Relaxed structures: GeS

Sheets with different numbers of (100) layers were taken from layered GeS, stacked as in the bulk. Each sheet stands free in vacuum, and its atoms and in-plane lattice relaxed.

GeS (Pnma), relaxed in vdW-DF-C09 (SIESTA):
{"group": "Pnma", "cell": {"a": 10.527, "b": 3.738, "c": 4.155}, "sites": [["Ge", "4c", 0.1212, 0.75, 0.6189], ["S", "4c", 0.1466, 0.25, 0.0126]]}

A sheet of GeS (Pnma), 1 layer, relaxed in vdW-DF-C09 (SIESTA) (doubtful: it relaxed to a cell whose proportions differ from the given one's by over 8%):
4
Lattice="3.8018 0 0 0 4.0809 0 0 0 15.6734" pbc="T T F"
Ge 0.95 1.614 6.586
S 2.851 3.997 6.687
S 0.95 1.957 8.986
Ge 2.851 3.654 9.088

A sheet of GeS (Pnma), 2 layers, relaxed in vdW-DF-C09 (SIESTA):
8
Lattice="3.7527 0 0 0 4.1478 0 0 0 20.9649" pbc="T T F"
Ge 0.938 1.637 6.558
S 2.815 4.116 6.768
S 0.938 2.039 8.968
Ge 2.815 3.694 9.196
Ge 0.938 0.453 11.769
S 2.815 2.109 11.997
S 0.938 0.032 14.197
Ge 2.815 2.511 14.407

A sheet of GeS (Pnma), 3 layers, relaxed in vdW-DF-C09 (SIESTA):
12
Lattice="3.745 0 0 0 4.1527 0 0 0 26.2563" pbc="T T F"
Ge 0.936 1.617 6.589
S 2.809 4.104 6.806
S 0.936 2.025 9.001
Ge 2.809 3.682 9.238
Ge 0.936 0.477 11.77
S 2.809 2.11 12.044
S 0.936 0.034 14.212
Ge 2.809 2.553 14.486
Ge 0.936 1.605 17.018
S 2.809 4.102 17.255
S 0.936 2.028 19.451
Ge 2.809 3.694 19.668
